Relaxed structures: Ag2HgGeS3Te

Biaxial strain was applied to Ag2HgGeS3Te in the (001) plane. Positive strain is tensile. Indices refer to the conventional cell of the ordered crystal (Cm). The atoms and the rest of the lattice relaxed, so that the only stress is the imposed one.

Ag2HgGeS3Te (Cm), relaxed in LDA (VASP):
{"group": "Cm", "cell": {"a": 8.217, "b": 7.89, "c": 7.023, "beta": 124.57}, "sites": [["Ag", "4b", 0.0141, 0.2048, 0.0028], ["Ge", "2a", 0.4625, 0.5, 0.4641], ["Hg", "2a", 0.4674, 0, 0.4725], ["S", "2a", 0.3478, 0.5, 0.6848], ["S", "4b", 0.3668, 0.2739, 0.2273], ["Te", "2a", 0.3415, 0, 0.7575]]}

Ag2HgGeS3Te (Cm), relaxed in optPBE-vdW (VASP):
{"group": "Cm", "cell": {"a": 8.504, "b": 8.205, "c": 7.237, "beta": 124.25}, "sites": [["Ag", "4b", 0.0156, 0.2086, 0.9992], ["Ge", "2a", 0.4588, 0.5, 0.4592], ["Hg", "2a", 0.4711, 0, 0.4827], ["S", "2a", 0.349, 0.5, 0.6813], ["S", "4b", 0.3693, 0.2767, 0.2323], ["Te", "2a", 0.3323, 0, 0.7529]]}

Ag2HgGeS3Te (Cm), relaxed in r2SCAN0 (our DFT code):
{"group": "Cm", "cell": {"a": 8.279, "b": 8.002, "c": 7.22, "beta": 123.74}, "sites": [["Ag", "4b", 0.4921, 0.2898, 0.0008], ["Ge", "2a", 0.0384, 0, 0.5398], ["Hg", "2a", 0.0203, 0.5, 0.5186], ["S", "2a", 0.148, 0, 0.3214], ["S", "4b", 0.1302, 0.2236, 0.7595], ["Te", "2a", 0.1677, 0.5, 0.2605]]}

Ag2HgGeS3Te (Cm), -1.5% biaxial strain in the (001) plane, relaxed in r2SCAN (our DFT code):
{"group": "Cm", "cell": {"a": 8.217, "b": 7.922, "c": 7.254, "beta": 123.18}, "sites": [["Ag", "4b", 0.4865, 0.298, 0.0007], ["Ge", "2a", 0.0384, 0, 0.5386], ["Hg", "2a", 0.0305, 0.5, 0.5208], ["S", "2a", 0.1533, 0, 0.3233], ["S", "4b", 0.1288, 0.2246, 0.7632], ["Te", "2a", 0.1665, 0.5, 0.2504]]}

Ag2HgGeS3Te (Cm), -1.5% biaxial strain in the (001) plane, relaxed in PBEsol (our DFT code):
{"group": "Cm", "cell": {"a": 8.161, "b": 7.857, "c": 7.15, "beta": 123.45}, "sites": [["Ag", "4b", 0.4863, 0.297, 0.9993], ["Ge", "2a", 0.0373, 0, 0.5365], ["Hg", "2a", 0.0318, 0.5, 0.5256], ["S", "2a", 0.153, 0, 0.3168], ["S", "4b", 0.1315, 0.2268, 0.769], ["Te", "2a", 0.1613, 0.5, 0.2454]]}

Ag2HgGeS3Te (Cm), -1.5% biaxial strain in the (001) plane, relaxed in optPBE-vdW (VASP):
{"group": "Cm", "cell": {"a": 8.377, "b": 8.082, "c": 7.296, "beta": 123.27}, "sites": [["Ag", "4b", 0.0167, 0.2053, 0.9981], ["Ge", "2a", 0.4594, 0.5, 0.4602], ["Hg", "2a", 0.4678, 0, 0.4813], ["S", "2a", 0.3465, 0.5, 0.6796], ["S", "4b", 0.3712, 0.2757, 0.2341], ["Te", "2a", 0.3315, 0, 0.7536]]}

Ag2HgGeS3Te (Cm), -1.5% biaxial strain in the (001) plane, relaxed in r2SCAN0 (our DFT code):
{"group": "Cm", "cell": {"a": 8.154, "b": 7.882, "c": 7.28, "beta": 122.82}, "sites": [["Ag", "4b", 0.0085, 0.2074, 0.9983], ["Ge", "2a", 0.4625, 0.5, 0.4616], ["Hg", "2a", 0.4767, 0, 0.4792], ["S", "2a", 0.3502, 0.5, 0.6777], ["S", "4b", 0.3712, 0.2757, 0.2419], ["Te", "2a", 0.3323, 0, 0.7403]]}

Ag2HgGeS3Te (Cm), -1.5% biaxial strain in the (001) plane, relaxed in HSE06 (VASP):
{"group": "Cm", "cell": {"a": 8.208, "b": 7.961, "c": 7.296, "beta": 123.04}, "sites": [["Ag", "4b", 0.0052, 0.213, 0.9979], ["Ge", "2a", 0.4624, 0.5, 0.4611], ["Hg", "2a", 0.4815, 0, 0.4796], ["S", "2a", 0.355, 0.5, 0.6825], ["S", "4b", 0.3689, 0.276, 0.2409], ["Te", "2a", 0.3336, 0, 0.7383]]}

Ag2HgGeS3Te (Cm), +1.5% biaxial strain in the (001) plane, relaxed in r2SCAN (our DFT code):
{"group": "Cm", "cell": {"a": 8.467, "b": 8.163, "c": 7.131, "beta": 125.05}, "sites": [["Ag", "4b", 0.0123, 0.2095, 0.0015], ["Ge", "2a", 0.4593, 0.5, 0.4584], ["Hg", "2a", 0.4768, 0, 0.4835], ["S", "2a", 0.3511, 0.5, 0.6802], ["S", "4b", 0.3677, 0.2771, 0.2333], ["Te", "2a", 0.3337, 0, 0.7475]]}

Ag2HgGeS3Te (Cm), +1.5% biaxial strain in the (001) plane, relaxed in PBEsol (our DFT code):
{"group": "Cm", "cell": {"a": 8.41, "b": 8.096, "c": 7.026, "beta": 125.38}, "sites": [["Ag", "4b", 0.4878, 0.2889, 0.9973], ["Ge", "2a", 0.0391, 0, 0.5381], ["Hg", "2a", 0.0256, 0.5, 0.524], ["S", "2a", 0.1484, 0, 0.3123], ["S", "4b", 0.1348, 0.2253, 0.7721], ["Te", "2a", 0.1607, 0.5, 0.2478]]}

Ag2HgGeS3Te (Cm), +1.5% biaxial strain in the (001) plane, relaxed in optPBE-vdW (VASP):
{"group": "Cm", "cell": {"a": 8.632, "b": 8.328, "c": 7.177, "beta": 125.25}, "sites": [["Ag", "4b", 0.0144, 0.2125, 0.0003], ["Ge", "2a", 0.4578, 0.5, 0.4577], ["Hg", "2a", 0.4753, 0, 0.485], ["S", "2a", 0.3518, 0.5, 0.6834], ["S", "4b", 0.3672, 0.2777, 0.2303], ["Te", "2a", 0.3329, 0, 0.7517]]}

Ag2HgGeS3Te (Cm), +1.5% biaxial strain in the (001) plane, relaxed in r2SCAN0 (our DFT code):
{"group": "Cm", "cell": {"a": 8.403, "b": 8.122, "c": 7.159, "beta": 124.65}, "sites": [["Ag", "4b", 0.0074, 0.2133, 0], ["Ge", "2a", 0.4605, 0.5, 0.4586], ["Hg", "2a", 0.4829, 0, 0.4839], ["S", "2a", 0.3538, 0.5, 0.68], ["S", "4b", 0.3683, 0.2772, 0.2389], ["Te", "2a", 0.3323, 0, 0.7387]]}

Ag2HgGeS3Te (Cm), +1.5% biaxial strain in the (001) plane, relaxed in HSE06 (VASP):
{"group": "Cm", "cell": {"a": 8.457, "b": 8.204, "c": 7.174, "beta": 124.84}, "sites": [["Ag", "4b", 0.0042, 0.2186, 0.9994], ["Ge", "2a", 0.4602, 0.5, 0.4578], ["Hg", "2a", 0.488, 0, 0.4849], ["S", "2a", 0.3587, 0.5, 0.6853], ["S", "4b", 0.3661, 0.2776, 0.238], ["Te", "2a", 0.3332, 0, 0.7363]]}

Ag2HgGeS3Te (Cm), +3% biaxial strain in the (001) plane, relaxed in r2SCAN (our DFT code):
{"group": "Cm", "cell": {"a": 8.592, "b": 8.284, "c": 7.067, "beta": 126.0}, "sites": [["Ag", "4b", 0.0113, 0.2135, 0.0024], ["Ge", "2a", 0.4581, 0.5, 0.4566], ["Hg", "2a", 0.4815, 0, 0.4865], ["S", "2a", 0.3537, 0.5, 0.6826], ["S", "4b", 0.3656, 0.278, 0.2313], ["Te", "2a", 0.3337, 0, 0.7459]]}

Ag2HgGeS3Te (Cm), +3% biaxial strain in the (001) plane, relaxed in PBEsol (our DFT code):
{"group": "Cm", "cell": {"a": 8.534, "b": 8.216, "c": 6.962, "beta": 126.35}, "sites": [["Ag", "4b", 0.011, 0.2152, 0.0036], ["Ge", "2a", 0.46, 0.5, 0.4608], ["Hg", "2a", 0.4788, 0, 0.4778], ["S", "2a", 0.3545, 0.5, 0.6906], ["S", "4b", 0.3631, 0.2754, 0.2262], ["Te", "2a", 0.3395, 0, 0.7503]]}

Ag2HgGeS3Te (Cm), +3% biaxial strain in the (001) plane, relaxed in LDA (VASP):
{"group": "Cm", "cell": {"a": 8.463, "b": 8.126, "c": 6.893, "beta": 126.48}, "sites": [["Ag", "4b", 0.4876, 0.286, 0.9956], ["Ge", "2a", 0.0395, 0, 0.5374], ["Hg", "2a", 0.0252, 0.5, 0.5257], ["S", "2a", 0.147, 0, 0.3092], ["S", "4b", 0.1368, 0.2249, 0.7758], ["Te", "2a", 0.1585, 0.5, 0.246]]}

Ag2HgGeS3Te (Cm), +3% biaxial strain in the (001) plane, relaxed in optPBE-vdW (VASP):
{"group": "Cm", "cell": {"a": 8.759, "b": 8.451, "c": 7.115, "beta": 126.24}, "sites": [["Ag", "4b", 0.0128, 0.2162, 0.0015], ["Ge", "2a", 0.4568, 0.5, 0.4559], ["Hg", "2a", 0.4806, 0, 0.4879], ["S", "2a", 0.355, 0.5, 0.686], ["S", "4b", 0.3647, 0.2787, 0.2281], ["Te", "2a", 0.3333, 0, 0.7499]]}

Ag2HgGeS3Te (Cm), +3% biaxial strain in the (001) plane, relaxed in r2SCAN0 (our DFT code):
{"group": "Cm", "cell": {"a": 8.527, "b": 8.242, "c": 7.096, "beta": 125.59}, "sites": [["Ag", "4b", 0.0069, 0.2161, 0.0007], ["Ge", "2a", 0.4593, 0.5, 0.4567], ["Hg", "2a", 0.4863, 0, 0.4871], ["S", "2a", 0.3556, 0.5, 0.6813], ["S", "4b", 0.3669, 0.2782, 0.2373], ["Te", "2a", 0.3322, 0, 0.738]]}

Ag2HgGeS3Te (Cm), +3% biaxial strain in the (001) plane, relaxed in HSE06 (VASP):
{"group": "Cm", "cell": {"a": 8.582, "b": 8.325, "c": 7.117, "beta": 125.76}, "sites": [["Ag", "4b", 0.0036, 0.2212, 0.0002], ["Ge", "2a", 0.459, 0.5, 0.4558], ["Hg", "2a", 0.4917, 0, 0.4884], ["S", "2a", 0.3607, 0.5, 0.6868], ["S", "4b", 0.3646, 0.2786, 0.2363], ["Te", "2a", 0.3331, 0, 0.7352]]}

Ag2HgGeS3Te (Cm), +3% biaxial strain in the (001) plane, other dimensions held, relaxed in r2SCAN (our DFT code):
{"group": "Cm", "cell": {"a": 8.592, "b": 8.284, "c": 7.261, "beta": 124.91}, "sites": [["Ag", "4b", 0.0051, 0.2179, 0.0012], ["Ge", "2a", 0.4586, 0.5, 0.4549], ["Hg", "2a", 0.4915, 0, 0.491], ["S", "2a", 0.3604, 0.5, 0.6854], ["S", "4b", 0.3641, 0.2781, 0.2348], ["Te", "2a", 0.332, 0, 0.7357]]}

Ag2HgGeS3Te (Cm), +3% biaxial strain in the (001) plane, other dimensions held, relaxed in PBEsol (our DFT code):
{"group": "Cm", "cell": {"a": 8.534, "b": 8.216, "c": 7.158, "beta": 125.21}, "sites": [["Ag", "4b", 0.0047, 0.2195, 0.0022], ["Ge", "2a", 0.4607, 0.5, 0.4593], ["Hg", "2a", 0.4889, 0, 0.4817], ["S", "2a", 0.3618, 0.5, 0.6947], ["S", "4b", 0.3611, 0.2754, 0.2296], ["Te", "2a", 0.3379, 0, 0.7399]]}

Ag2HgGeS3Te (Cm), +3% biaxial strain in the (001) plane, other dimensions held, relaxed in optPBE-vdW (VASP):
{"group": "Cm", "cell": {"a": 8.759, "b": 8.451, "c": 7.306, "beta": 125.05}, "sites": [["Ag", "4b", 0.0066, 0.2209, 0.001], ["Ge", "2a", 0.4573, 0.5, 0.4538], ["Hg", "2a", 0.4916, 0, 0.4925], ["S", "2a", 0.3622, 0.5, 0.6894], ["S", "4b", 0.3626, 0.2787, 0.2314], ["Te", "2a", 0.3314, 0, 0.7386]]}

Ag2HgGeS3Te (Cm), +3% biaxial strain in the (001) plane, other dimensions held, relaxed in r2SCAN0 (our DFT code):
{"group": "Cm", "cell": {"a": 8.527, "b": 8.242, "c": 7.288, "beta": 124.52}, "sites": [["Ag", "4b", 0.0022, 0.22, 0.9995], ["Ge", "2a", 0.4595, 0.5, 0.4558], ["Hg", "2a", 0.4934, 0, 0.4904], ["S", "2a", 0.3598, 0.5, 0.6823], ["S", "4b", 0.3668, 0.2785, 0.2413], ["Te", "2a", 0.3302, 0, 0.7291]]}

Ag2HgGeS3Te (Cm), +3% biaxial strain in the (001) plane, other dimensions held, relaxed in HSE06 (VASP):
{"group": "Cm", "cell": {"a": 8.582, "b": 8.325, "c": 7.305, "beta": 124.73}, "sites": [["Ag", "4b", 0.4999, 0.275, 0.9992], ["Ge", "2a", 0.4589, 0.5, 0.4546], ["Hg", "2a", 0.4974, 0, 0.4919], ["S", "2a", 0.3634, 0.5, 0.6861], ["S", "4b", 0.3651, 0.279, 0.2401], ["Te", "2a", 0.3311, 0, 0.7279]]}
